Relaxed structures: ZnS

Superlattices of ZnS and ZnSe were built with (001) interfaces. Each has n planes of S and then n of Se, and n was varied. Each stands free: its atoms and lattice relaxed, so the two kinds of layer share one in-plane lattice. The two pure crystals are given unstrained, in the same structure.

ZnS (F-43m), relaxed in vdW-DF-C09 (SIESTA):
{"group": "F-43m", "cell": {"a": 5.418}, "sites": [["S", "4c", 0.25, 0.25, 0.25], ["Zn", "4a", 0, 0, 0]]}

Zn2SeS (P-4m2), 1 + 1 superlattice, relaxed in r2SCAN (our DFT code):
{"group": "P-4m2", "cell": {"a": 3.909, "c": 5.526}, "sites": [["S", "1c", 0.5, 0.5, 0.5], ["Se", "1a", 0, 0, 0], ["Zn", "2g", 0, 0.5, 0.2629]]}

Zn2SeS (P-4m2), 1 + 1 superlattice, relaxed in vdW-DF-C09 (SIESTA):
{"group": "P-4m2", "cell": {"a": 3.929, "c": 5.563}, "sites": [["S", "1c", 0.5, 0.5, 0.5], ["Se", "1a", 0, 0, 0], ["Zn", "2g", 0, 0.5, 0.2631]]}

Zn2SeS (P-4m2), 2 + 2 superlattice, relaxed in r2SCAN (our DFT code):
{"group": "P-4m2", "cell": {"a": 3.911, "c": 11.04}, "sites": [["S", "2g", 0, 0.5, 0.6183], ["Se", "2g", 0, 0.5, 0.1316], ["Zn", "1b", 0.5, 0.5, 0], ["Zn", "1c", 0.5, 0.5, 0.5], ["Zn", "2e", 0, 0, 0.2634]]}

Zn2SeS (P-4m2), 2 + 2 superlattice, relaxed in vdW-DF-C09 (SIESTA):
{"group": "P-4m2", "cell": {"a": 3.93, "c": 11.119}, "sites": [["S", "2g", 0, 0.5, 0.6182], ["Se", "2g", 0, 0.5, 0.1318], ["Zn", "1b", 0.5, 0.5, 0], ["Zn", "1c", 0.5, 0.5, 0.5], ["Zn", "2e", 0, 0, 0.2636]]}

Zn2SeS (P-4m2), 3 + 3 superlattice, relaxed in r2SCAN (our DFT code):
{"group": "P-4m2", "cell": {"a": 3.911, "c": 16.556}, "sites": [["S", "1d", 0, 0, 0.5], ["S", "2f", 0.5, 0.5, 0.3424], ["Se", "1b", 0.5, 0.5, 0], ["Se", "2e", 0, 0, 0.1756], ["Zn", "2g", 0, 0.5, 0.2635], ["Zn", "2g", 0, 0.5, 0.5787], ["Zn", "2g", 0, 0.5, 0.9121]]}

Zn2SeS (P-4m2), 3 + 3 superlattice, relaxed in vdW-DF-C09 (SIESTA):
{"group": "P-4m2", "cell": {"a": 3.931, "c": 16.672}, "sites": [["S", "1d", 0, 0, 0.5], ["S", "2f", 0.5, 0.5, 0.3426], ["Se", "1b", 0.5, 0.5, 0], ["Se", "2e", 0, 0, 0.1759], ["Zn", "2g", 0, 0.5, 0.2638], ["Zn", "2g", 0, 0.5, 0.5786], ["Zn", "2g", 0, 0.5, 0.912]]}

Zn2SeS (P-4m2), 4 + 4 superlattice, relaxed in r2SCAN (our DFT code):
{"group": "P-4m2", "cell": {"a": 3.911, "c": 22.073}, "sites": [["S", "2g", 0, 0.5, 0.4409], ["S", "2g", 0, 0.5, 0.6773], ["Se", "2g", 0, 0.5, 0.1976], ["Se", "2g", 0, 0.5, 0.9341], ["Zn", "1a", 0, 0, 0], ["Zn", "1d", 0, 0, 0.5], ["Zn", "2e", 0, 0, 0.2635], ["Zn", "2f", 0.5, 0.5, 0.1318], ["Zn", "2f", 0.5, 0.5, 0.3819]]}

Zn2SeS (P-4m2), 4 + 4 superlattice, relaxed in vdW-DF-C09 (SIESTA):
{"group": "P-4m2", "cell": {"a": 3.931, "c": 22.229}, "sites": [["S", "2g", 0, 0.5, 0.441], ["S", "2g", 0, 0.5, 0.677], ["Se", "2g", 0, 0.5, 0.1979], ["Se", "2g", 0, 0.5, 0.934], ["Zn", "1a", 0, 0, 0], ["Zn", "1d", 0, 0, 0.5], ["Zn", "2e", 0, 0, 0.2638], ["Zn", "2f", 0.5, 0.5, 0.132], ["Zn", "2f", 0.5, 0.5, 0.382]]}
